Crystal record: Sr4Sn3O10 (I4/mmm)

The starting structure is a calculated one from the Open Quantum Materials Database.

How was it computed?
We optimised the atoms and lattice with plane-wave r2SCAN in VASP, keeping the symmetry. We then ran the hybrid HSE06 (VASP) on the result.

Computing times, on virtual CPUs of a shared Intel Xeon server
Method | k-points | One run
r2SCAN (VASP) | 5×5×5 | 5.1 min on 2 CPUs
r2SCAN+rVV10 (VASP) | 5×5×5 | 10 min on 2 CPUs
MN15-L (VASP) | 5×5×5 | 16 min on 6 CPUs
r2SCAN50 (VASP) | 3×3×3 | 7.9 min on 16 CPUs
HSE06 (VASP) | 3×3×3 | 7.8 min on 16 CPUs
One run is the wall time to compute the 17-atom cell from scratch, at fixed geometry with those k-points, plus any analysis of its bands, orbitals and charges, which differs between methods.

A machine-learned potential finds that this structure, once disturbed, distorts and gains at least 14 meV per atom.

What does the calculation predict?
Band gap (eV): r2SCAN gives 2.62, HSE06 gives 3.55
Formation energy (eV/atom): r2SCAN gives −2.562
Volume per atom (Å³): r2SCAN gives 14.04
Harmonic-mean electron mass (m_e): r2SCAN gives 0.321

In r2SCAN the gap is indirect; the valence edge is mainly O p; the conduction edge is mainly Sn s and O s. r2SCAN50 typically makes a semiconductor's gap 2.2 eV too wide. The hybrid r2SCAN50 in the program VASP disagrees on the band gap, giving 7.04 eV. Local-orbital PBEsol in the program SIESTA disagrees on the band gap, giving 1.60 eV.

What is known of its stability?
At 0 K, PBEsol in the program VASP finds no imaginary vibration at the zone centre, though the machine-learned potential MACE-MPA-0 finds it unstable, with imaginary vibration in a supercell of 68 atoms (down to 166i cm⁻¹).

Where are the atoms?
The crystal is tetragonal (I4/mmm). Its primitive cell in POSCAR format:
Sr4Sn3O10
1.0
0 -4.0692 0
0 0 -4.0692
14.4194 -2.0346 2.0346
O Sr Sn
10 4 3
Direct
0.5 0 0
0 0.5 0
0.0706 0.9294 0.8589
0.9294 0.0706 0.1411
0.2126 0.7874 0.5747
0.7874 0.2126 0.4253
0.64 0.86 0.72
0.36 0.14 0.28
0.14 0.36 0.72
0.86 0.64 0.28
0.2963 0.7037 0.4075
0.7037 0.2963 0.5925
0.4304 0.5696 0.1392
0.5696 0.4304 0.8608
0 0 0
0.1416 0.8584 0.7168
0.8584 0.1416 0.2832